Relaxed structures: Cd2HgSTe2

One point defect at a time was put into Cd2HgSTe2: Hg-on-S antisite; Te-on-Cd antisite; Cd-on-Te antisite. The perfect cell has 30 atoms. Its lattice was held, and the atoms relaxed.

Cd2HgSTe2 (I-4m2), relaxed in PBEsol:
{"group": "I-4m2", "cell": {"a": 4.455, "c": 18.655}, "sites": [["Cd", "4e", 0, 0, 0.3195], ["Hg", "2a", 0, 0, 0], ["S", "2d", 0, 0.5, 0.75], ["Te", "4f", 0, 0.5, 0.0905]]}

A neutral Hg-on-S antisite in Cd2HgSTe2 (I-4m2), 30-atom cell, spin-polarized, relaxed in PBEsol:
{"group": "I-4", "cell": {"a": 9.962, "c": 18.655}, "sites": [["Cd", "4e", 0, 0, 0.3259], ["Cd", "8g", 0.1058, 0.3034, 0.823], ["Cd", "8g", 0.1176, 0.2735, 0.1852], ["Hg", "2a", 0, 0, 0], ["Hg", "2c", 0, 0.5, 0.25], ["Hg", "8g", 0.0992, 0.3038, 0.4957], ["S", "8g", 0.0796, 0.795, 0.7447], ["Te", "4f", 0, 0.5, 0.5882], ["Te", "8g", 0.0931, 0.7985, 0.0937], ["Te", "8g", 0.1076, 0.798, 0.4107]]}

A neutral Te-on-Cd antisite in Cd2HgSTe2 (I-4m2), 30-atom cell, relaxed in PBEsol:
30
Lattice="-4.4554 -8.9107 0 8.9107 -4.4554 0 -2.2277 6.683 9.3277" pbc="T T T"
Hg 0 -8.911 0.119
Hg -0.094 -4.511 0.099
Hg 4.55 -4.399 0.099
Te 4.455 -11.138 1.479
Te 4.485 -6.697 1.697
Te -0.029 -2.214 1.697
Te -0.022 -6.71 1.842
Te 4.478 -2.201 1.842
Cd -2.391 -6.65 3.349
Cd 6.847 -2.261 3.349
Cd 2.306 -6.655 3.421
Cd 2.149 -2.256 3.421
Cd -2.228 -2.228 3.412
S 2.624 -8.94 4.624
S 1.831 0.029 4.624
S -2.17 -4.469 4.684
S 2.228 -4.455 4.74
S -2.286 0.014 4.684
Te 4.455 0 4.996
Cd 0.013 -4.566 6.043
Cd 4.442 -4.345 6.043
Cd -4.233 -4.459 6.165
Cd -0.222 0.003 6.165
Te 4.549 -1.986 7.521
Te 4.362 1.986 7.521
Te -0.04 -2.304 7.702
Te -4.415 -2.152 7.702
Te 0 2.228 7.812
Hg 2.327 -2.141 9.2
Hg 6.584 2.141 9.2

A neutral Cd-on-Te antisite in Cd2HgSTe2 (I-4m2), 30-atom cell, relaxed in PBEsol:
30
Lattice="-4.4554 -8.9107 0 8.9107 -4.4554 0 -2.2277 6.683 9.3277" pbc="T T T"
Hg 4.497 -8.949 0.158
Hg -0.042 -4.417 0.158
Hg 0 0 0.399
Cd 4.455 -2.228 1.226
Te -0.06 -6.841 1.619
Te 4.516 -6.525 1.619
Te 4.064 -11.073 1.923
Te 0.392 -2.293 1.923
Cd -2.341 -6.67 3.285
Cd 2.228 -6.683 3.276
Cd -2.114 -2.241 3.285
Cd 2.964 -2.221 3.664
Cd 5.946 -2.234 3.664
S -2.228 -4.455 4.622
S 2.205 -8.852 4.654
S 2.25 -4.514 4.654
S -2.263 -0.077 4.676
S 2.263 0.077 4.676
Cd 0.008 -4.472 5.909
Cd -4.463 -4.438 5.909
Cd 0 0 5.861
Cd 4.444 -4.505 6.02
Cd 4.467 0.049 6.02
Te 0.159 -2.216 7.561
Te -0.159 2.216 7.561
Te 0.201 -6.648 7.683
Te -4.656 -2.263 7.683
Te 4.455 -2.228 7.705
Hg -2.215 -2.202 8.927
Hg 2.215 2.202 8.927
